Relaxed structures: FeN3O3Br

In FeN3O3Br, every Fe atom was replaced by Ru or Os. Each began in the structure of FeN3O3Br, and the atoms and the lattice relaxed within its symmetry.

FeN3O3Br (P63mc), relaxed in rVV10 (our DFT code):
{"group": "P6_3mc", "cell": {"a": 7.257, "c": 6.156}, "sites": [["Br", "2b", "1/3", "2/3", 0.6201], ["Fe", "2b", "1/3", "2/3", 0.0135], ["N", "6c", 0.2071, 0.4141, 0.106], ["O", "6c", 0.1319, 0.2638, 0.2156]]}

RuN3O3Br (P63mc), unstable to distortion according to a learned potential, relaxed in rVV10 (our DFT code):
{"group": "P6_3mc", "cell": {"a": 7.297, "c": 6.402}, "sites": [["Br", "2b", "1/3", "2/3", 0.5993], ["N", "6c", 0.199, 0.3981, 0.1048], ["O", "6c", 0.1314, 0.2629, 0.2289], ["Ru", "2b", "1/3", "2/3", 0.9981]]}

RuN3O3Br (P63mc), unstable to distortion according to a learned potential, relaxed in r2SCAN+D3(BJ) (our DFT code):
{"group": "P6_3mc", "cell": {"a": 7.282, "c": 6.41}, "sites": [["Br", "2b", "1/3", "2/3", 0.6041], ["N", "6c", 0.2011, 0.4022, 0.1043], ["O", "6c", 0.1349, 0.2698, 0.2279], ["Ru", "2b", "1/3", "2/3", 0.9977]]}

OsN3O3Br (P63mc), relaxed in rVV10 (our DFT code):
{"group": "P6_3mc", "cell": {"a": 7.472, "c": 6.225}, "sites": [["Br", "2b", "1/3", "2/3", 0.6061], ["N", "6c", 0.2002, 0.4004, 0.1088], ["O", "6c", 0.1259, 0.2519, 0.2172], ["Os", "2b", "1/3", "2/3", 0.0144]]}

OsN3O3Br (P63mc), relaxed in r2SCAN+D3(BJ) (our DFT code):
{"group": "P6_3mc", "cell": {"a": 7.464, "c": 6.217}, "sites": [["Br", "2b", "1/3", "2/3", 0.6112], ["N", "6c", 0.2022, 0.4044, 0.1083], ["O", "6c", 0.1291, 0.2583, 0.2162], ["Os", "2b", "1/3", "2/3", 0.0137]]}

RuN3O3Br (P63mc), held on the lattice of FeN3O3Br, relaxed in HSE06+D3 (VASP):
{"group": "P6_3mc", "cell": {"a": 7.375, "c": 6.242}, "sites": [["Br", "2b", "1/3", "2/3", 0.6017], ["N", "6c", 0.2032, 0.4063, 0.1053], ["O", "6c", 0.1349, 0.2698, 0.2267], ["Ru", "2b", "1/3", "2/3", 0.0007]]}

RuN3O3Br (P63mc), held on the lattice of FeN3O3Br, relaxed in rVV10 (our DFT code):
{"group": "P6_3mc", "cell": {"a": 7.259, "c": 6.152}, "sites": [["Br", "2b", "1/3", "2/3", 0.5876], ["N", "6c", 0.1977, 0.3955, 0.1058], ["O", "6c", 0.1284, 0.2567, 0.2317], ["Ru", "2b", "1/3", "2/3", 0.9984]]}

RuN3O3Br (P63mc), held on the lattice of FeN3O3Br, relaxed in r2SCAN+D3(BJ) (our DFT code):
{"group": "P6_3mc", "cell": {"a": 7.24, "c": 6.138}, "sites": [["Br", "2b", "1/3", "2/3", 0.5913], ["N", "6c", 0.1996, 0.3993, 0.1056], ["O", "6c", 0.1313, 0.2625, 0.2307], ["Ru", "2b", "1/3", "2/3", 0.9983]]}
